Relaxed structures: MgGePBi

Hydrostatic pressure was applied to MgGePBi. The atoms and the lattice relaxed at each pressure.

MgGePBi (R3m), unstable to distortion according to a learned potential, relaxed in PBE (VASP):
{"group": "R3m", "cell": {"a": 3.617, "c": 27.967}, "sites": [["Bi", "3a", 0, 0, 0.8895], ["Ge", "3a", 0, 0, 0.0072], ["Mg", "3a", 0, 0, 0.4719], ["P", "3a", 0, 0, 0.3814]]}

MgGePBi (R3m), at 2 GPa, relaxed in PBE (VASP):
{"group": "R3m", "cell": {"a": 3.557, "c": 27.542}, "sites": [["Bi", "3a", 0, 0, 0.8917], ["Ge", "3a", 0, 0, 0.0056], ["Mg", "3a", 0, 0, 0.472], ["P", "3a", 0, 0, 0.3807]]}

MgGePBi (R3m), at 4 GPa, relaxed in PBE (VASP):
{"group": "R3m", "cell": {"a": 3.508, "c": 27.262}, "sites": [["Bi", "3a", 0, 0, 0.1072], ["Ge", "3a", 0, 0, 0.9953], ["Mg", "3a", 0, 0, 0.528], ["P", "3a", 0, 0, 0.6196]]}

MgGePBi (R3m), at 8 GPa, relaxed in PBE (VASP):
{"group": "R3m", "cell": {"a": 3.434, "c": 26.827}, "sites": [["Bi", "3a", 0, 0, 0.1063], ["Ge", "3a", 0, 0, 0.9963], ["Mg", "3a", 0, 0, 0.5278], ["P", "3a", 0, 0, 0.6196]]}
